Relaxed structures: HfO2

Films of HfO2 with (100) faces were cut to different thicknesses. Each has the bulk's composition, and bare surfaces. The in-plane lattice was held at the bulk's, and all atoms relaxed.

HfO2 (P42/nmc), relaxed in r2SCAN+D3(BJ):
{"group": "P4_2/nmc", "origin": 2, "cell": {"a": 3.569, "c": 5.18}, "sites": [["Hf", "2b", 0.25, 0.75, 0.75], ["O", "4d", 0.25, 0.25, 0.4481]]}

The (100) surface of HfO2 (P42/nmc), 3.6 Å film, relaxed in r2SCAN:
6
Lattice="3.5768 0 0 0 5.2026 0 0 0 14.7761" pbc="T T F"
O 1.788 1.208 6.451
O 1.788 3.995 6.451
Hf 0 0 6.915
Hf 1.788 2.601 7.861
O 0 1.393 8.325
O 0 3.809 8.325

The (100) surface of HfO2 (P42/nmc), 3.6 Å film, relaxed in LDA:
6
Lattice="3.537 0 0 0 5.1023 0 0 0 14.7761" pbc="T T F"
O 1.769 1.187 6.457
O 1.769 3.916 6.457
Hf 0 0 6.905
Hf 1.769 2.551 7.871
O 0 1.364 8.32
O 0 3.738 8.32

The (100) surface of HfO2 (P42/nmc), 5.3 Å film, relaxed in r2SCAN:
9
Lattice="3.5768 0 0 0 5.2026 0 0 0 16.5522" pbc="T T F"
O 1.788 4.152 6.39
O 1.788 1.407 6.548
Hf 0 0.001 6.656
O 0 1.225 8.276
Hf 1.788 2.524 8.276
O 0 3.838 8.276
Hf 0 0.001 9.896
O 1.788 1.407 10.005
O 1.788 4.152 10.162

The (100) surface of HfO2 (P42/nmc), 5.3 Å film, relaxed in LDA:
9
Lattice="3.537 0 0 0 5.1023 0 0 0 16.5522" pbc="T T F"
O 1.769 4.019 6.466
O 1.769 1.348 6.554
Hf 0 0.018 6.68
O 0 1.254 8.276
Hf 1.769 2.522 8.276
O 0 3.799 8.276
Hf 0 0.018 9.873
O 1.769 1.348 9.998
O 1.769 4.019 10.086

The (100) surface of HfO2 (P42/nmc), 7.1 Å film, relaxed in r2SCAN:
12
Lattice="3.5768 0 0 0 5.2026 0 0 0 18.3283" pbc="T T F"
O 1.788 3.542 6.348
O 1.788 0.755 6.4
Hf 0 4.678 6.76
Hf 1.788 2.128 7.85
O 0 3.23 8.135
O 0 0.737 8.322
O 1.788 1.864 10.006
O 1.788 4.574 10.194
Hf 0 0.473 10.479
Hf 1.788 3.126 11.568
O 0 1.846 11.929
O 0 4.262 11.981

The (100) surface of HfO2 (P42/nmc), 8.9 Å film, relaxed in r2SCAN:
15
Lattice="3.5768 0 0 0 5.2026 0 0 0 20.1044" pbc="T T F"
O 1.788 3.981 6.41
O 1.788 1.235 6.466
Hf 0 5.111 6.705
Hf 1.788 2.557 8.043
O 0 3.742 8.233
O 0 1.178 8.257
Hf 0 0.17 10.052
O 1.788 1.861 10.052
O 1.788 4.478 10.052
O 0 1.178 11.847
O 0 3.742 11.872
Hf 1.788 2.557 12.062
Hf 0 5.111 13.4
O 1.788 1.235 13.638
O 1.788 3.981 13.694

The (100) surface of HfO2 (P42/nmc), 8.9 Å film, relaxed in LDA:
15
Lattice="3.537 0 0 0 5.1023 0 0 0 20.1044" pbc="T T F"
O 1.769 1.218 6.506
O 1.769 3.899 6.456
Hf 0 5.026 6.737
Hf 1.769 2.517 8.081
O 0 1.181 8.278
O 0 3.698 8.271
Hf 0 0.143 10.052
O 1.769 1.762 10.052
O 1.769 4.322 10.052
O 0 1.181 11.826
O 0 3.698 11.833
Hf 1.769 2.517 12.024
Hf 0 5.026 13.367
O 1.769 1.218 13.598
O 1.769 3.899 13.649

The (100) surface of HfO2 (P42/nmc), 8.9 Å film, relaxed in r2SCAN+D3(BJ):
15
Lattice="3.5692 0 0 0 5.1797 0 0 0 20.1044" pbc="T T F"
O 1.785 3.963 6.411
O 1.785 1.236 6.466
Hf 0 5.094 6.703
Hf 1.785 2.549 8.051
O 0 3.733 8.238
O 0 1.176 8.26
Hf 0 0.16 10.052
O 1.785 1.834 10.052
O 1.785 4.436 10.052
O 0 1.176 11.845
O 0 3.733 11.866
Hf 1.785 2.549 12.054
Hf 0 5.094 13.401
O 1.785 1.236 13.638
O 1.785 3.963 13.693
